ZrTa3Nb4 (P4/mmm)

This crystal was derived from HfTa3Nb4 (P4/mmm) by replacing Hf by Zr.

PBEsol: plane-wave DFT (our DFT code), gave the structure
HSE06: hybrid DFT (our DFT code), relaxed for itself
PET-OMat-S: machine-learned potential, relaxed for itself

Computing times, on virtual CPUs of a shared Intel Xeon server
Method | k-points | One run
PBEsol (our DFT code) | 8×8×5 | 58 s on 1 CPU
r2SCAN (our DFT code) | 8×8×5 | 79 s on 1 CPU
r2SCAN-L (VASP) | 8×8×5 | not given
HISS (our DFT code) | 7×7×4 | 88 s on 4 CPUs
HSE06 (our DFT code) | 7×7×4 | 84 s on 4 CPUs
PET-OMat-S | n/a | under 1 s on 1 CPU
One run is the wall time to compute the 8-atom cell from scratch, at fixed geometry with those k-points, plus any analysis of its bands, orbitals and charges, which differs between methods.

The resistivity is only the part that phonons cause in a perfect, ordered crystal, by the Boltzmann equation with harmonic phonons and no thermal expansion. In tests, half of 74 compounds measured 1.1 to 2 times r2SCAN's value, or 1.2 to 2.1 times PBEsol's, in part from their defects. A quarter measured more, carbides often several times as much, and a few about a third less than was computed. Spin-orbit coupling is left out, and can matter with Ta: in tests with Ta, W, Re, Ir and Pt, leaving it out put the resistivity 4 to 36% low. With a mean free path under about 3 nm a real metal's resistivity begins to saturate. That is left out, and may be why PBEsol puts titanium's and vanadium's about 25% high. The mean over directions is the inverse of the mean conductivity, and is near a polycrystal's value. HSE06 tends to make a metal's bands too wide and its moments too large, so a GGA is often nearer to measurement.

The crystal is tetragonal, P4/mmm (No. 123), with a = 4.670 Å, c = 6.616 Å. Its sites are Nb 4i (0, 1/2, 0.257); Zr 1a (0, 0, 0); Ta 1b (0, 0, 1/2), 1c (1/2, 1/2, 0), 1d (1/2, 1/2, 1/2).

Method | Formation energy (eV/atom) | Volume per atom (Å³) | Resistivity from phonons at 300 K (mean over directions), in μΩ cm | Bulk modulus (GPa)
PBEsol | 0.041 | 18.03 | 30.3 | 174
HSE06 | 0.064 | 18.48 | n/a | n/a
PET-OMat-S | 0.042 | 18.75 | n/a | 156

It has no band gap in PBEsol, and the states at the Fermi level are mainly Nb d and Ta d. It has none in HISS or HSE06 either.

At 0 K, PBEsol finds no imaginary vibration in a supercell of 144 atoms. In PBEsol it is unstable against its elements.